Monoclinic NaLi3C2O6 from first principles

NaLi3C2O6 was built from Na2CO3 (C2/m) by replacing 75% of the Na by Li in an ordered pattern.

PBEsol: plane-wave DFT (VASP), gave the structure
r2SCAN+D3(BJ): meta-GGA DFT (GPAW), at the PBEsol geometry

Computing times, on virtual CPUs of a shared server
Method | k-points | One run
PBEsol (VASP) | 5×5×4 | not given
r2SCAN+D3(BJ) (GPAW) | 5×5×4 | 4.1 min on 4 CPUs
One run is the wall time to compute the 12-atom cell from scratch, at fixed geometry with those k-points, plus any analysis of its bands, orbitals and charges, which differs between methods.

A machine-learned potential finds that this structure, once disturbed, distorts and gains at least 52 meV per atom. The formation energy's elemental references include diamond-cubic C.

The crystal is monoclinic (C2/m). Its primitive cell in extended XYZ format, in Å:
12
Lattice="4.6008 -2.4375 0.254 4.6008 2.4375 0.254 -1.0438 0 5.4786" pbc="T T T"
C 2.254 0 4.208
C 5.904 0 1.778
O 1.048 0 4.71
O 5.327 1.127 2.017
O 2.83 1.127 3.97
O 5.327 -1.127 2.017
O 2.83 -1.127 3.97
O 7.11 0 1.276
Li 5.966 0 4.637
Li 2.192 0 1.349
Li -0.522 0 2.739
Na 0 0 0

C has 3 O at 1.29 to 1.31 Å.

Band gap (eV): PBEsol gives 4.27, r2SCAN+D3(BJ) gives 4.93
Formation energy (eV/atom): PBEsol gives −1.819
Volume per atom (Å³): PBEsol gives 10.35
Harmonic-mean electron mass (m_e): PBEsol gives 0.798, r2SCAN+D3(BJ) gives 0.775
Long-wavelength refractive index: PBEsol gives 1.57

In PBEsol the gap is direct; the valence edge is mainly O p. The machine-learned potential MACE-MPA-0 has no result, as it relaxes the crystal to another structure.

At 0 K, PBEsol finds it unstable, with imaginary vibration at the zone centre (down to 115i cm⁻¹).